Relaxed structures: AuZn2Sn2

A uniaxial stress strained AuZn2Sn2 along [010]. Positive strain is tensile. Indices refer to the conventional cell of the ordered crystal (Ccc2). The atoms and the rest of the lattice relaxed, so that the only stress is the imposed one.

AuZn2Sn2 (Ccc2), -0.75% uniaxial strain along [010], relaxed in PBE (VASP):
{"group": "Ccc2", "cell": {"a": 6.098, "b": 11.807, "c": 6.119}, "sites": [["Au", "4c", 0.25, 0.25, 0.4704], ["Sn", "8d", 0.1089, 0.3858, 0.8365], ["Zn", "8d", 0.0637, 0.1077, 0.1783]]}

AuZn2Sn2 (Ccc2), +0.75% uniaxial strain along [010], relaxed in PBE (VASP):
{"group": "Ccc2", "cell": {"a": 6.065, "b": 11.986, "c": 6.082}, "sites": [["Au", "4c", 0.25, 0.25, 0.4704], ["Sn", "8d", 0.1073, 0.3865, 0.8346], ["Zn", "8d", 0.064, 0.1067, 0.1803]]}

AuZn2Sn2 (Ccc2), +1.5% uniaxial strain along [010], relaxed in PBE (VASP):
{"group": "Ccc2", "cell": {"a": 6.046, "b": 12.075, "c": 6.068}, "sites": [["Au", "4c", 0.25, 0.25, 0.4704], ["Sn", "8d", 0.1065, 0.3869, 0.8335], ["Zn", "8d", 0.0644, 0.1061, 0.1813]]}

AuZn2Sn2 (Ccc2), +1.5% uniaxial strain along [010], other dimensions held, relaxed in PBE (VASP):
{"group": "Ccc2", "cell": {"a": 6.084, "b": 12.075, "c": 6.097}, "sites": [["Au", "4c", 0.25, 0.25, 0.4706], ["Sn", "8d", 0.1061, 0.3864, 0.834], ["Zn", "8d", 0.0638, 0.1067, 0.1808]]}
